Trigonal Ge4S7Se from first principles

This crystal was modelled from Sn4S7Se (P3m1; itself made from SnS2 by substitution) by replacing Sn by Ge.

GPAW relaxed the cell in PBE+D3(BJ), with GPAW's PBE PAW data sets, plane waves to 550 eV, Gaussian smearing of 0.02 eV, D3(BJ) dispersion. That geometry also served for the hybrid HSE06 (VASP). A copy was also relaxed with the machine-learned potential PET-OMAD-S+D3(BJ).

Computing times, on virtual CPUs of a shared server
Method | k-points | One run
PBE+D3(BJ) (GPAW) | 8×8×1 | 2.1 min on 2 CPUs
HSE06 (VASP) | 5×5×1 | not given
PET-OMAD-S+D3(BJ) | n/a | under 1 s on 1 CPU
One run is the wall time to compute the 12-atom cell from scratch, at fixed geometry with those k-points, plus any analysis of its bands, orbitals and charges, which differs between methods.

The HSE06 k-mesh misses a band edge, which was reached by a step of 0.18 eV along the PBE+D3(BJ) bands. The formation energy's elemental references include the S8 molecule.

Property | PBE+D3(BJ) | HSE06 | PET-OMAD-S+D3(BJ)
Band gap (eV) | 0.00 | 0.29 | n/a
Formation energy (eV/atom) | −0.341 | n/a | −0.408
Volume per atom (Å³) | 19.71 | n/a | 18.45
Bulk modulus (GPa) | n/a | n/a | 49

It has no band gap in PBE+D3(BJ). mBJ in the program VASP has no result, as it failed a test of convergence.

At 0 K, PET-OMAD-S+D3(BJ) finds no imaginary vibration in a supercell of 48 atoms.

The crystal is trigonal (P3m1). Its primitive cell in extended XYZ format, in Å:
12
Lattice="-1.7158 -2.9718 0 3.4315 0 0 0 0 23.1944" pbc="T T T"
S 1.716 -0.991 1.342
S 0 -1.981 4.287
S 0 -1.981 10.289
S 1.716 -0.991 13.074
S 0 -1.981 16.027
S 1.716 -0.991 18.808
S 0 -1.981 21.754
Se 1.716 -0.991 7.257
Ge 0 0 23.145
Ge 0 0 5.677
Ge 0 0 11.685
Ge 0 0 17.418